MgPb2Be3S6 (P4/mmm)

MgPb2Be3S6 was derived from MgPb2Cd3Te6 (P4/mmm; itself made from PbCdTe2 by substitution) by replacing Te by S, then replacing Cd by Be.

GPAW relaxed the cell in PBE, with GPAW's PBE PAW data sets, plane waves to 550 eV, Gaussian smearing of 0.1 eV. A copy was also relaxed with the machine-learned potential PET-OMAD-S and PBEsol (VASP).

Computing times, on virtual CPUs of a shared server
Method | k-points | One run
PBE (GPAW) | 9×9×2 | 1.9 min on 4 CPUs
PBEsol (VASP) | 9×9×2 | not given
PET-OMAD-S | n/a | under 1 s on 1 CPU
One run is the wall time to compute the 12-atom cell from scratch, at fixed geometry with those k-points, plus any analysis of its bands, orbitals and charges, which differs between methods.

An atom moved by 1.3 Å as the cell relaxed, so its bonds may not be those that it was built with. The cell's proportions changed by 41% as it relaxed. A machine-learned potential finds that this structure, once disturbed, distorts and gains at least 345 meV per atom. The density of states is a broadened average over interpolated bands, and can be 20% or more from the value at the Fermi level itself. The orbitals' densities at the program's own Fermi level add up to more than the PBE density of states. Two such values in three are over 10% too low, and some by half. The formation energy's elemental references include the S8 molecule.

The crystal is tetragonal (P4/mmm). Its primitive cell in POSCAR format:
MgPb2Be3S6
1.0
0 -2.4628 2.4628
0 2.4628 2.4628
-20.5374 0 0
Mg Be S Pb
1 3 6 2
Direct
0.5 0.5 0
0 0 0.8928
0 0 0.1072
0 0 0.5
0 0 0
0.5 0.5 0.8755
0 0 0.3906
0.5 0.5 0.1245
0 0 0.6094
0.5 0.5 0.5
0.5 0.5 0.33
0.5 0.5 0.67

Property | PBE | PET-OMAD-S | PBEsol
Formation energy (eV/atom) | −0.406 | −0.473 | −0.451
Volume per atom (Å³) | 20.76 | 19.36 | 19.43
Density of states within 0.4 eV of E_F (states/eV per atom) | 0.18 | n/a | 0.20

It has no band gap in PBE, and the states at the Fermi level are mainly S p.

At 0 K, PET-OMAD-S finds it unstable, with imaginary vibration at the zone centre (down to 347i cm⁻¹).